Relaxed structures: Sr2HfTiO6

Biaxial strain was applied to Sr2HfTiO6 in the (001) plane. Positive strain is tensile. The atoms and the rest of the lattice relaxed, so that the only stress is the imposed one.

Sr2HfTiO6 (I4/m), -0.5% biaxial strain in the (001) plane, relaxed in PBEsol (VASP):
{"group": "I4/m", "cell": {"a": 5.572, "c": 8.067}, "sites": [["Hf", "2a", 0, 0, 0], ["O", "4e", 0, 0, 0.2556], ["O", "8h", 0.1991, 0.7121, 0.5], ["Sr", "4d", 0, 0.5, 0.25], ["Ti", "2b", 0, 0, 0.5]]}

Sr2HfTiO6 (I4/m), -1% biaxial strain in the (001) plane, relaxed in PBEsol (VASP):
{"group": "I4/m", "cell": {"a": 5.544, "c": 8.094}, "sites": [["Hf", "2a", 0, 0, 0], ["O", "4e", 0, 0, 0.2553], ["O", "8h", 0.1968, 0.7101, 0.5], ["Sr", "4d", 0, 0.5, 0.25], ["Ti", "2b", 0, 0, 0.5]]}

Sr2HfTiO6 (I4/m), -1.5% biaxial strain in the (001) plane, other dimensions held, relaxed in PBEsol (VASP):
{"group": "I4/m", "cell": {"a": 5.516, "c": 8.042}, "sites": [["Hf", "2a", 0, 0, 0], ["O", "4e", 0, 0, 0.2555], ["O", "8h", 0.1955, 0.7089, 0.5], ["Sr", "4d", 0, 0.5, 0.25], ["Ti", "2b", 0, 0, 0.5]]}
